Gd3Ni2Au (Pnma)

The starting structure is that of TbNi (Pnma), with Tb replaced by Gd, and the Ni on one of its sites replaced by Au.

Method
VASP relaxed the atoms and the lattice in PBE+U, with PBE PAW potentials (Ni_pv, Gd, Au), a 520 eV cutoff, Gaussian smearing of 0.1 eV, U = 6 eV on Gd f and 1×6×5 k-points along the computed cell's own vectors. The spins are collinear and spin–orbit coupling is left out, so no moment has an orbital part. An atom's moment is the part within a sphere round it, so the atoms' moments needn't add up to the cell's.

Computing times, on virtual CPUs of a shared Intel Xeon server
Method | k-points | Work | Runs | Total CPU time
PBE+U (VASP) | 1×6×5 | 1 cell of 24 atoms, relaxed | 6 | 100 h
A total includes any relaxation, mostly from another method's geometry, and further runs for band edges, spin states, other properties or references, whose cells and meshes can differ.

The PBE+U formation energy is against the pure elements, each relaxed by the same method, and has no fitted corrections. In a test on known compounds, such values lay typically 0.05 eV per atom from measured enthalpies, and over 0.18 in one case of ten. It doesn't show whether the crystal is stable against other compounds.

Structure
The crystal is orthorhombic (Pnma). Its 24-atom cell in extended XYZ format, in Å:
24
Lattice="21.8511 0 0 0 4.3216 0 0 0 5.6498" pbc="T T T"
Ni 18.56 1.08 4.95
Ni 21.619 3.241 2.097
Ni 0.232 1.08 3.553
Ni 14.216 3.241 2.125
Ni 11.157 1.08 4.922
Ni 3.291 3.241 0.7
Ni 10.694 3.241 0.728
Ni 7.635 1.08 3.525
Gd 2.197 3.241 3.599
Gd 8.728 1.08 0.774
Gd 13.123 3.241 4.876
Gd 6.044 3.241 2.282
Gd 20.591 3.241 4.876
Gd 16.97 3.241 0.543
Gd 4.882 1.08 5.107
Gd 9.666 3.241 3.599
Gd 12.185 1.08 2.051
Gd 19.654 1.08 2.051
Gd 1.26 1.08 0.774
Gd 15.807 1.08 3.368
Au 17.956 3.241 3.379
Au 3.895 1.08 2.27
Au 7.031 3.241 5.095
Au 14.82 1.08 0.555

Spin moments in μB, in the same order of atoms:
PBE+U: −0.15 −0.13 −0.13 −0.15 −0.13 −0.15 −0.13 −0.15 6.98 6.98 6.98 6.98 6.98 6.98 6.98 6.98 6.98 6.98 6.98 6.98 0.01 0.01 0.01 0.01

Results
Property | Method and value
Net spin moment of the 24-atom cell | PBE+U gives 88.36 μB
Formation energy | PBE+U gives −0.504 eV/atom
Volume | PBE+U gives 22.23 Å³ per atom

In PBE+U the state given has antiparallel spins that don't cancel, and no gap or one of under 0.1 eV. Its spins started with sizes of 1.5 μB on Ni and 7 μB on Gd. The crystal was first relaxed from a start with the spin of Gd opposed to those of the 3d metals, and one other pattern of signs was then tried at that geometry. That ended with much the same moments as the first. An order that wasn't tried may lie lower. The relaxation kept the symmetry of the atoms and their starting spins. Any distortions of under 0.02 Å were then averaged out.